Relaxed structures: LaCe2Sn3Bi6

A uniaxial stress strained LaCe2Sn3Bi6 along [010]. Positive strain is tensile. Indices refer to the conventional cell of the ordered crystal (C2/m). On the tetragonal axes of the simpler crystal in which Ce and La aren't told apart, [010] is of the type <110>. The atoms and the rest of the lattice relaxed, so that the only stress is the imposed one.

LaCe2Sn3Bi6 (C2/m), relaxed in r2SCAN:
{"group": "C2/m", "cell": {"a": 11.725, "b": 7.097, "c": 8.454, "beta": 94.04}, "sites": [["Bi", "4f", 0.25, 0.25, 0.5], ["Bi", "8j", 0.0893, 0.2477, 0.839], ["Ce", "4i", 0.1611, 0, 0.1792], ["La", "2d", 0, 0.5, 0.5], ["Sn", "2c", 0, 0, 0.5], ["Sn", "4i", 0.1669, 0.5, 0.1646]]}

LaCe2Sn3Bi6 (C2/m), +1% uniaxial strain along [010], relaxed in r2SCAN:
{"group": "C2/m", "cell": {"a": 11.681, "b": 7.166, "c": 8.43, "beta": 94.2}, "sites": [["Bi", "4f", 0.25, 0.25, 0.5], ["Bi", "8j", 0.0889, 0.2475, 0.8389], ["Ce", "4i", 0.1617, 0, 0.1787], ["La", "2d", 0, 0.5, 0.5], ["Sn", "2c", 0, 0, 0.5], ["Sn", "4i", 0.1672, 0.5, 0.1644]]}

LaCe2Sn3Bi6 (C2/m), +1% uniaxial strain along [010], relaxed in PBEsol:
{"group": "C2/m", "cell": {"a": 11.567, "b": 7.028, "c": 8.306, "beta": 93.1}, "sites": [["Bi", "4f", 0.25, 0.25, 0.5], ["Bi", "8j", 0.0858, 0.2481, 0.8372], ["Ce", "4i", 0.1647, 0, 0.1742], ["La", "2d", 0, 0.5, 0.5], ["Sn", "2c", 0, 0, 0.5], ["Sn", "4i", 0.1673, 0.5, 0.1644]]}

LaCe2Sn3Bi6 (C2/m), +2% uniaxial strain along [010], relaxed in r2SCAN:
{"group": "C2/m", "cell": {"a": 11.635, "b": 7.237, "c": 8.407, "beta": 94.33}, "sites": [["Bi", "4f", 0.25, 0.25, 0.5], ["Bi", "8j", 0.0886, 0.2474, 0.8387], ["Ce", "4i", 0.1622, 0, 0.1781], ["La", "2d", 0, 0.5, 0.5], ["Sn", "2c", 0, 0, 0.5], ["Sn", "4i", 0.1675, 0.5, 0.1642]]}

LaCe2Sn3Bi6 (C2/m), +2% uniaxial strain along [010], relaxed in PBEsol:
{"group": "C2/m", "cell": {"a": 11.523, "b": 7.098, "c": 8.286, "beta": 93.32}, "sites": [["Bi", "4f", 0.25, 0.25, 0.5], ["Bi", "8j", 0.0857, 0.2479, 0.8372], ["Ce", "4i", 0.1648, 0, 0.1741], ["La", "2d", 0, 0.5, 0.5], ["Sn", "2c", 0, 0, 0.5], ["Sn", "4i", 0.1673, 0.5, 0.1643]]}

LaCe2Sn3Bi6 (C2/m), +3% uniaxial strain along [010], relaxed in r2SCAN:
{"group": "C2/m", "cell": {"a": 11.587, "b": 7.308, "c": 8.383, "beta": 94.47}, "sites": [["Bi", "4f", 0.25, 0.25, 0.5], ["Bi", "8j", 0.0882, 0.2472, 0.8386], ["Ce", "4i", 0.1626, 0, 0.1777], ["La", "2d", 0, 0.5, 0.5], ["Sn", "2c", 0, 0, 0.5], ["Sn", "4i", 0.1677, 0.5, 0.1641]]}

LaCe2Sn3Bi6 (C2/m), +3% uniaxial strain along [010], relaxed in PBEsol:
{"group": "C2/m", "cell": {"a": 11.479, "b": 7.167, "c": 8.267, "beta": 93.56}, "sites": [["Bi", "4f", 0.25, 0.25, 0.5], ["Bi", "8j", 0.0856, 0.2478, 0.8371], ["Ce", "4i", 0.1649, 0, 0.174], ["La", "2d", 0, 0.5, 0.5], ["Sn", "2c", 0, 0, 0.5], ["Sn", "4i", 0.1674, 0.5, 0.1641]]}

LaCe2Sn3Bi6 (C2/m), +3% uniaxial strain along [010], other dimensions held, relaxed in r2SCAN:
{"group": "C2/m", "cell": {"a": 11.725, "b": 7.308, "c": 8.458, "beta": 94.16}, "sites": [["Bi", "4f", 0.25, 0.25, 0.5], ["Bi", "8j", 0.0889, 0.2472, 0.8389], ["Ce", "4i", 0.1619, 0, 0.179], ["La", "2d", 0, 0.5, 0.5], ["Sn", "2c", 0, 0, 0.5], ["Sn", "4i", 0.1678, 0.5, 0.1641]]}

LaCe2Sn3Bi6 (C2/m), +3% uniaxial strain along [010], other dimensions held, relaxed in PBEsol:
{"group": "C2/m", "cell": {"a": 11.614, "b": 7.167, "c": 8.325, "beta": 92.83}, "sites": [["Bi", "4f", 0.25, 0.25, 0.5], ["Bi", "8j", 0.0855, 0.2478, 0.8372], ["Ce", "4i", 0.1651, 0, 0.1742], ["La", "2d", 0, 0.5, 0.5], ["Sn", "2c", 0, 0, 0.5], ["Sn", "4i", 0.1676, 0.5, 0.164]]}
